Orthorhombic AuCrSiO4 from first principles

The starting structure is that of LiCrSiO4 (Pnma), with Li replaced by Au.

VASP relaxed the atoms and the lattice in PBE+U, with PBE PAW potentials (O, Si, Cr_pv, Au), a 520 eV cutoff, Gaussian smearing of 0.05 eV, U = 3.7 eV on Cr d and 2×4×5 k-points along the computed cell's own vectors. r2SCAN was run once at that geometry, with no U, from the same starting spins. Its potential for Cr has the 3p shell in the core. The spins are collinear and spin–orbit coupling is left out, so no moment has an orbital part. An atom's moment is the part within a sphere round it, so the atoms' moments needn't add up to the cell's. In a test, such moments on V to Ni lay typically 0.2 to 0.4 μB from measured ordered moments. In a test, a search of spin orders like the one below ended with antiparallel spins for three in four known antiferromagnets, and with parallel ones for seven in eight ferromagnets.

Computing times, on virtual CPUs of a shared server
Method | k-points | Work | Runs | Total CPU time
PBE+U (VASP) | 2×4×5 | 1 cell of 28 atoms, relaxed | 4 | 2.7 h
r2SCAN (VASP) | 2×4×5 | 1 cell of 28 atoms, fixed geometry | 1 | 1.9 h
A total includes any relaxation, mostly from another method's geometry, and further runs for band edges, spin states, other properties or references, whose cells and meshes can differ.

A machine-learned potential finds that the relaxed structure, once disturbed, distorts and gains about 43 meV per atom or more. The PBE+U formation energy is against the pure elements, each relaxed by the same method but with no U on Cr. It includes the fitted corrections of Wang et al. (2021) that the Materials Project uses: −0.687 eV for each O and −1.999 eV for each Cr. In a test on known compounds, such values lay typically 0.05 eV per atom from measured enthalpies, and over 0.18 in one case of ten. It doesn't show whether the crystal is stable against other compounds.

Net spin moment of the 28-atom cell: PBE+U gives 12.00 μB, r2SCAN gives 12.00 μB
Formation energy: PBE+U gives −1.949 eV/atom
Volume: PBE+U gives 11.88 Å³ per atom

In PBE+U the state given has parallel spins, and a gap at the computed k-points. Its spins started with sizes of 4 μB on Cr. The crystal was first relaxed from a start with parallel spins, and two other patterns of signs were then tried at that geometry. The first state is the one given. The nearest other had antiparallel spins that cancel, and lay 1 meV per atom of Cr above it. So small a difference leaves the true order open. The relaxation kept the symmetry of the atoms and their starting spins. Any distortions of under 0.02 Å were then averaged out.

The crystal is orthorhombic (Pnma). Its 28-atom cell in JSON:
{"lattice_angstrom": [[10.788, 0.0, 0.0], [0.0, 5.9267, 0.0], [0.0, 0.0, 5.2014]], "species": ["O", "O", "O", "O", "O", "O", "O", "O", "O", "O", "O", "O", "O", "O", "O", "O", "Si", "Si", "Si", "Si", "Cr", "Cr", "Cr", "Cr", "Au", "Au", "Au", "Au"], "fractional": [[0.0386, 0.25, 0.0871], [0.5386, 0.25, 0.4129], [0.4614, 0.75, 0.5871], [0.9614, 0.75, 0.9129], [0.6239, 0.75, 0.2045], [0.1239, 0.75, 0.2955], [0.8761, 0.25, 0.7045], [0.3761, 0.25, 0.7955], [0.8079, 0.044, 0.1644], [0.8079, 0.456, 0.1644], [0.3079, 0.456, 0.3356], [0.3079, 0.044, 0.3356], [0.6921, 0.544, 0.6644], [0.6921, 0.956, 0.6644], [0.1921, 0.956, 0.8356], [0.1921, 0.544, 0.8356], [0.8908, 0.25, 0.0266], [0.3908, 0.25, 0.4734], [0.6092, 0.75, 0.5266], [0.1092, 0.75, 0.9734], [0.2787, 0.75, 0.5187], [0.2213, 0.25, 0.0187], [0.7787, 0.75, 0.9813], [0.7213, 0.25, 0.4813], [0.5, 0.0, 0.0], [0.0, 0.0, 0.5], [0.0, 0.5, 0.5], [0.5, 0.5, 0.0]]}

Spin moments in μB, in the same order of atoms:
PBE+U: 0.01 0.01 0.01 0.01 −0.01 −0.01 −0.01 −0.01 −0.04 −0.04 −0.04 −0.04 −0.04 −0.04 −0.04 −0.04 0.00 0.00 0.00 0.00 2.95 2.95 2.95 2.95 0.01 0.01 0.01 0.01
r2SCAN: 0.02 0.02 0.02 0.02 0.00 0.00 0.00 0.00 −0.02 −0.02 −0.02 −0.02 −0.02 −0.02 −0.02 −0.02 0.00 0.00 0.00 0.00 2.89 2.89 2.89 2.89 0.01 0.01 0.01 0.01